Trigonal AgLaTe2 from first principles

AgLaTe2 was built from KLaTe2 (R-3m) by replacing K by Ag.

We optimised the atoms and lattice with plane-wave PBE in VASP, keeping the symmetry. We then ran the hybrid HSE06@PBE (GPAW) on the result. For comparison we relaxed it with the machine-learned potential SevenNet-0.

Computing times, on virtual CPUs of a shared server
Method | k-points | One run
PBE (VASP) | 9×9×9 | not given
HSE06@PBE (GPAW) | 5×5×5 | 13 min on 2 CPUs
SevenNet-0 | n/a | under 1 s on 1 CPU
One run is the wall time to compute the 4-atom cell from scratch, at fixed geometry with those k-points, plus any analysis of its bands, orbitals and charges, which differs between methods.

A machine-learned potential finds that this structure, once disturbed, distorts and gains at least 94 meV per atom. The HSE06@PBE k-mesh misses a band edge, which was reached by a step of 0.14 eV along the PBE bands. Spin-orbit coupling is left out of the properties listed below, though the crystal holds Te. In PBE, the valence edge lies off the points of symmetry and was only roughly located, which at times puts the hole mass 10% or more off.

The crystal is trigonal, R-3m (No. 166, hexagonal axes), with a = 4.629 Å, c = 20.496 Å. Its sites are Ag 3b (0, 0, 1/2); Te 6c (0, 0, 0.2448); La 3a (0, 0, 0). La has 6 Te at 3.23 Å; Ag has 6 Te at 3.12 Å.

At 0 K, SevenNet-0 finds almost no stiffness against one strain.

Property | Method and value
Band gap (eV) | PBE gives 1.22, HSE06@PBE gives 1.92
Formation energy (eV/atom) | PBE gives −0.937, SevenNet-0 gives −0.968
Volume per atom (Å³) | PBE gives 31.70, SevenNet-0 gives 31.54
Harmonic-mean electron mass (m_e) | PBE gives 0.642
Harmonic-mean hole mass (m_e) | PBE gives 0.48

In PBE the gap is indirect; the valence edge is mainly Te p; the conduction edge is mainly La d.